Tetragonal NdYAu2Bi4 from first principles

This crystal was derived from LaYAu2Bi4 (P4mm; itself made from LaAuSb2 by substitution) by replacing La by Nd.

PBEsol: plane-wave DFT (VASP), gave the structure
MACE-MPA-0: machine-learned potential, relaxed for itself

Computing times, on virtual CPUs of a shared server
Method | k-points | One run
PBEsol (VASP) | 8×8×4 | 35 min on 16 CPUs
MACE-MPA-0 | n/a | under 1 s on 1 CPU
One run is the wall time to compute the 8-atom cell from scratch, at fixed geometry with those k-points, plus any analysis of its bands, orbitals and charges, which differs between methods.

The density of states is a broadened average over interpolated bands, and can be 20% or more from the value at the Fermi level itself. PBEsol: The 4f electrons are frozen in the core as in Lu3+, so there are no 4f levels or moments; without U the 4f levels lie too near the Fermi level. The spins were started parallel, and another order may lie lower.

The crystal is tetragonal (P4mm). Its primitive cell in extended XYZ format, in Å:
8
Lattice="4.6111 0 0 0 0 -4.6111 0 9.6464 0" pbc="T T T"
Y 2.306 7.448 -2.306
Nd 0 2.263 0
Au 0 9.593 -2.306
Au 2.306 9.593 0
Bi 0 4.871 -2.306
Bi 2.306 4.871 0
Bi 0 7.753 0
Bi 2.306 1.84 -2.306

Formation energy (eV/atom): PBEsol gives −0.597, MACE-MPA-0 gives −0.561
Spin moment per atom (μB): PBEsol gives 0.42
Volume per atom (Å³): PBEsol gives 25.64, MACE-MPA-0 gives 27.29
Bulk modulus (GPa): MACE-MPA-0 gives 57
Density of states at E_F (states/eV per atom): PBEsol gives 0.92

It has no band gap in PBEsol, and the states at the Fermi level are mainly Nd f.

At 0 K, MACE-MPA-0 finds no imaginary vibration in a supercell of 32 atoms.